Trigonal CsRbWF6 from first principles

This crystal was modelled from CsRbTeF6 (P3) by replacing Te by W.

r2SCAN: meta-GGA DFT (our DFT code), gave the structure
PBEsol: plane-wave DFT (our DFT code), relaxed for itself
PET-MAD-S 1.6: machine-learned potential, relaxed for itself
OFR2: meta-GGA DFT (VASP), relaxed for itself

Computing times, on virtual CPUs of a shared AMD EPYC server
Method | k-points | One run
r2SCAN (our DFT code) | 6×6×7 | 55 s on 1 CPU
PBEsol (our DFT code) | 6×6×7 | 47 s on 1 CPU
r2SCAN+rVV10 (VASP) | 6×6×7 | not given
OFR2 (VASP) | 6×6×7 | not given
HSE06 (our DFT code) | 6×6×7 | 56 s on 6 CPUs
PET-MAD-S 1.6 | n/a | under 1 s on 1 CPU
One run is the wall time to compute the 9-atom cell from scratch, at fixed geometry with those k-points, plus any analysis of its bands, orbitals and charges, which differs between methods.

OFR2 is an orbital-free form of r2SCAN, made for metals, which takes the density's Laplacian in place of the kinetic energy density. The density of states is a broadened average over interpolated bands, and can be 20% or more from the value at the Fermi level itself.

Property | r2SCAN | PBEsol | PET-MAD-S 1.6 | OFR2
Formation energy (eV/atom) | −2.787 | −2.575 | −2.826 | −2.551
Volume per atom (Å³) | 17.86 | 17.76 | 17.85 | 17.26
Bulk modulus (GPa) | n/a | 24 | n/a | n/a
Density of states at E_F (states/eV per atom) | 1.55 | 1.76 | n/a | 1.74
Shear modulus (GPa) | n/a | 10 | n/a | n/a
Debye temperature from elasticity (K) | n/a | 175 | n/a | n/a
Highest phonon at Γ (cm⁻¹) | 602 | 594 | 595 | n/a

It has no band gap in r2SCAN, and the states at the Fermi level are mainly W d.

At 0 K, r2SCAN finds no imaginary vibration at the zone centre, though the hybrid HSE06 in our DFT code finds it unstable, with imaginary vibration at the zone centre (down to 281i cm⁻¹).

Trigonal, P3m1 (No. 156), with a = 6.313 Å, c = 4.656 Å
F 3d (0.5083, 0.0165, 0.101), 3d (0.3550, 0.1775, 0.515)
Rb 1b (1/3, 2/3, 0.606)
W 1c (2/3, 1/3, 0.305)
Cs 1a (0, 0, 0.005)